Tetragonal Li2LuInO4 from first principles

Li2LuInO4 was built from Li2ScInO4 (I-4m2; itself made from LiInO2 by substitution) by replacing Sc by Lu.

Method
Structure relaxed by PBEsol in our DFT code. Also run on that structure: the hybrid HSEsol (our DFT code). Relaxed separately: the machine-learned potential SevenNet-l3i5.

Structure
The crystal is tetragonal (I-4m2). Its primitive cell in JSON:
{"lattice_angstrom": [[-4.3517, 0.0, 0.0], [0.0, 4.3517, 0.0], [-2.1759, -2.1759, -4.744]], "species": ["Li", "Li", "O", "O", "O", "O", "Lu", "In"], "fractional": [[0.0, 0.0, 0.0], [0.25, 0.25, 0.5], [0.2692, 0.7308, 0.4616], [0.5136, 0.9864, 0.9728], [0.7308, 0.2692, 0.5384], [0.9864, 0.5136, 0.0272], [0.75, 0.75, 0.5], [0.5, 0.5, 0.0]]}

Li has 6 O at 2.18 to 2.55 Å; Lu has 6 O at 2.18 to 2.24 Å; In has 6 O at 2.18 to 2.19 Å.

Properties
Property | Method and value
Band gap (eV) | PBEsol gives 2.51, HSEsol gives 4.03
Formation energy (eV/atom) | PBEsol gives −2.365, SevenNet-l3i5 gives −2.370
Volume per atom (Å³) | PBEsol gives 11.23, SevenNet-l3i5 gives 11.60
Bulk modulus (GPa) | SevenNet-l3i5 gives 94
Harmonic-mean electron mass (m_e) | PBEsol gives 0.368
Shear modulus (GPa) | SevenNet-l3i5 gives 45

In PBEsol the valence edge is mainly O p.

Stability
At 0 K, PBEsol finds almost no stiffness against one strain, though PBEsol in the program VASP finds no imaginary vibration at the zone centre.

Computing times, on virtual CPUs of a shared Intel Xeon (Granite Rapids) server
Method | k-points | One run
PBEsol (our DFT code) | 6×6×6 | 40 s on 1 CPU
r2SCAN (our DFT code) | 6×6×6 | 20 s on 1 CPU
HSEsol (our DFT code) | 4×4×4 | 2.4 min on 1 CPU
SevenNet-l3i5 | n/a | under 1 s on 1 CPU
One run is the wall time to compute the 8-atom cell from scratch, at fixed geometry with those k-points, plus any analysis of its bands, orbitals and charges, which differs between methods.